Relaxed structures: Mg2TaN3

The crystal structure of Mg2TaN3 was changed from C2/c to Cmc21 or C2/m. The composition was held, and the atoms and the lattice relaxed within each structure's symmetry.

Mg2TaN3 (C2/c), relaxed in r2SCAN:
{"group": "C2/c", "cell": {"a": 9.464, "b": 6.158, "c": 5.682, "beta": 117.44}, "sites": [["Mg", "8f", 0.1642, 0.08, 0.5759], ["N", "4e", 0, 0.0994, 0.75], ["N", "8f", 0.1559, 0.431, 0.5748], ["Ta", "4e", 0, 0.4109, 0.75]]}

Mg2TaN3 (Cmc21), relaxed in r2SCAN:
{"group": "Cmc2_1", "cell": {"a": 10.124, "b": 5.941, "c": 5.257}, "sites": [["Mg", "8b", 0.1696, 0.1612, 0.5008], ["N", "4a", 0, 0.3498, 0.6246], ["N", "8b", 0.1557, 0.176, 0.1012], ["Ta", "4a", 0, 0.3321, 0.0011]]}

Mg2TaN3 (Cmc21), relaxed in PBEsol:
{"group": "Cmc2_1", "cell": {"a": 10.141, "b": 5.959, "c": 5.21}, "sites": [["Mg", "8b", 0.1696, 0.1611, 0.5029], ["N", "4a", 0, 0.3498, 0.6228], ["N", "8b", 0.1557, 0.1758, 0.0996], ["Ta", "4a", 0, 0.3327, 0.0018]]}
